Relaxed structures: La3RhPt2Sn3

Films of La3RhPt2Sn3 with (10-10) faces were cut to different thicknesses. Each has the bulk's composition, and bare surfaces. Indices refer to the conventional cell of the ordered crystal (P-62m). The in-plane lattice was held at the bulk's, and all atoms relaxed.

La3RhPt2Sn3 (P-62m), relaxed in PBEsol:
{"group": "P-62m", "cell": {"a": 7.552, "c": 4.161}, "sites": [["La", "3f", 0, 0.584, 0], ["Pt", "2d", "1/3", "2/3", 0.5], ["Rh", "1a", 0, 0, 0], ["Sn", "3g", 0, 0.2441, 0.5]]}

The (10-10) surface of La3RhPt2Sn3 (P-62m), 6.6 Å film, relaxed in r2SCAN:
9
Lattice="7.6515 0 0 0 4.192 0 0 0 18.4426" pbc="T T F"
La 2.205 0 6.635
Sn 4.752 2.096 7.336
Pt 0.079 2.096 7.374
Rh 3.811 0 9.221
La 6.77 0 9.221
Sn 2.127 2.096 9.221
Pt 0.079 2.096 11.068
Sn 4.752 2.096 11.107
La 2.205 0 11.808

The (10-10) surface of La3RhPt2Sn3 (P-62m), 6.6 Å film, relaxed in PBEsol:
9
Lattice="7.5518 0 0 0 4.1616 0 0 0 18.4426" pbc="T T F"
La 2.149 0 6.661
Pt 0.066 2.081 7.369
Sn 4.694 2.081 7.377
Rh 3.791 0 9.221
La 6.732 0 9.221
Sn 2.09 2.081 9.221
Pt 0.066 2.081 11.074
Sn 4.694 2.081 11.066
La 2.149 0 11.781

The (10-10) surface of La3RhPt2Sn3 (P-62m), 13.1 Å film, relaxed in r2SCAN:
18
Lattice="7.6515 0 0 0 4.192 0 0 0 24.9978" pbc="T T F"
La 2.258 0 6.652
Pt 0.084 2.096 7.275
Sn 4.763 2.096 7.37
La 6.919 0 9.135
Rh 3.801 0 9.195
Sn 2.01 2.096 9.273
Sn 4.749 2.096 10.772
Pt 7.64 2.096 11.366
La 2.207 0 11.981
La 6.033 0 13.017
Pt 3.814 2.096 13.632
Sn 0.923 2.096 14.226
Sn 5.835 2.096 15.724
Rh 7.626 0 15.803
La 3.093 0 15.863
Sn 0.938 2.096 17.627
Pt 3.91 2.096 17.723
La 6.084 0 18.346

The (10-10) surface of La3RhPt2Sn3 (P-62m), 13.1 Å film, relaxed in PBEsol:
18
Lattice="7.5518 0 0 0 4.1616 0 0 0 24.9978" pbc="T T F"
La 2.191 0 6.716
Pt 0.068 2.081 7.323
Sn 4.696 2.081 7.433
Rh 3.766 0 9.244
La 6.845 0 9.182
Sn 1.98 2.081 9.314
Sn 4.703 2.081 10.805
Pt 7.545 2.081 11.39
La 2.189 0 11.984
La 5.965 0 13.014
Pt 3.769 2.081 13.608
Sn 0.927 2.081 14.193
Sn 5.756 2.081 15.684
La 3.069 0 15.816
Rh 7.542 0 15.753
Sn 0.92 2.081 17.565
Pt 3.844 2.081 17.674
La 5.967 0 18.282

The (10-10) surface of La3RhPt2Sn3 (P-62m), 19.7 Å film, relaxed in r2SCAN:
27
Lattice="7.6515 0 0 0 4.192 0 0 0 31.553" pbc="T T F"
La 2.263 0 6.619
Pt 0.087 2.096 7.24
Sn 4.767 2.096 7.342
La 6.925 0 9.103
Rh 3.805 0 9.162
Sn 2.012 2.096 9.238
Sn 4.761 2.096 10.741
Pt 7.645 2.096 11.334
La 2.217 0 11.935
La 6.045 0 13.008
Pt 3.816 2.096 13.574
Sn 0.91 2.096 14.171
La 3.177 0 15.776
Rh 7.645 0 15.776
Sn 5.793 2.096 15.776
Sn 0.91 2.096 17.382
Pt 3.816 2.096 17.979
La 6.045 0 18.545
La 2.217 0 19.618
Pt 7.645 2.096 20.219
Sn 4.761 2.096 20.812
Sn 2.012 2.096 22.315
Rh 3.805 0 22.391
La 6.925 0 22.45
Sn 4.767 2.096 24.211
Pt 0.087 2.096 24.313
La 2.263 0 24.934

The (10-10) surface of La3RhPt2Sn3 (P-62m), 19.7 Å film, relaxed in PBEsol:
27
Lattice="7.5518 0 0 0 4.1616 0 0 0 31.553" pbc="T T F"
La 2.191 0 6.725
Pt 0.069 2.081 7.329
Sn 4.695 2.081 7.448
La 6.847 0 9.192
Rh 3.769 0 9.254
Sn 1.978 2.081 9.321
Sn 4.712 2.081 10.815
Pt 7.549 2.081 11.403
La 2.197 0 11.981
La 5.973 0 13.045
Pt 3.77 2.081 13.607
Sn 0.911 2.081 14.18
La 3.14 0 15.776
Rh 7.55 0 15.776
Sn 5.713 2.081 15.776
Sn 0.911 2.081 17.373
Pt 3.77 2.081 17.946
La 5.973 0 18.508
La 2.197 0 19.572
Pt 7.549 2.081 20.149
Sn 4.712 2.081 20.737
Sn 1.978 2.081 22.232
Rh 3.769 0 22.299
La 6.847 0 22.361
Sn 4.695 2.081 24.105
Pt 0.069 2.081 24.223
La 2.191 0 24.828
